Relaxed structures: Hf2CrN3

Biaxial strain was applied to Hf2CrN3 in the (0001) plane. Positive strain is tensile. Indices refer to the conventional cell of the ordered crystal (P-3m1). On the cubic axes of the simpler crystal in which Cr and Hf aren't told apart, (0001) is of the type {111}. The atoms and the rest of the lattice relaxed, so that the only stress is the imposed one.

Hf2CrN3 (P-3m1), spin-polarized, relaxed in PBE (Quantum ESPRESSO) (doubtful):
{"group": "P-3m1", "cell": {"a": 3.164, "c": 7.439}, "sites": [["Cr", "1a", 0, 0, 0], ["Hf", "2d", "1/3", "2/3", 0.6798], ["N", "1b", 0, 0, 0.5], ["N", "2d", "1/3", "2/3", 0.1481]]}

Hf2CrN3 (P-3m1), +1.5% biaxial strain in the (0001) plane, spin-polarized, relaxed in PBE (Quantum ESPRESSO) (doubtful):
{"group": "P-3m1", "cell": {"a": 3.211, "c": 7.339}, "sites": [["Cr", "1a", 0, 0, 0], ["Hf", "2d", "1/3", "2/3", 0.6814], ["N", "1b", 0, 0, 0.5], ["N", "2d", "1/3", "2/3", 0.1486]]}

Hf2CrN3 (P-3m1), +3% biaxial strain in the (0001) plane, spin-polarized, relaxed in PBE (Quantum ESPRESSO) (doubtful):
{"group": "P-3m1", "cell": {"a": 3.259, "c": 7.235}, "sites": [["Cr", "1a", 0, 0, 0], ["Hf", "2d", "1/3", "2/3", 0.6839], ["N", "1b", 0, 0, 0.5], ["N", "2d", "1/3", "2/3", 0.1493]]}

Hf2CrN3 (P-3m1), +4.5% biaxial strain in the (0001) plane, spin-polarized, relaxed in PBE (Quantum ESPRESSO) (doubtful):
{"group": "P-3m1", "cell": {"a": 3.306, "c": 7.126}, "sites": [["Cr", "1a", 0, 0, 0], ["Hf", "2d", "1/3", "2/3", 0.6872], ["N", "1b", 0, 0, 0.5], ["N", "2d", "1/3", "2/3", 0.1501]]}

Hf2CrN3 (P-3m1), +4.5% biaxial strain in the (0001) plane, other dimensions held, spin-polarized, relaxed in PBE (Quantum ESPRESSO) (doubtful):
{"group": "P-3m1", "cell": {"a": 3.306, "c": 7.438}, "sites": [["Cr", "1a", 0, 0, 0], ["Hf", "2d", "1/3", "2/3", 0.681], ["N", "1b", 0, 0, 0.5], ["N", "2d", "1/3", "2/3", 0.1529]]}
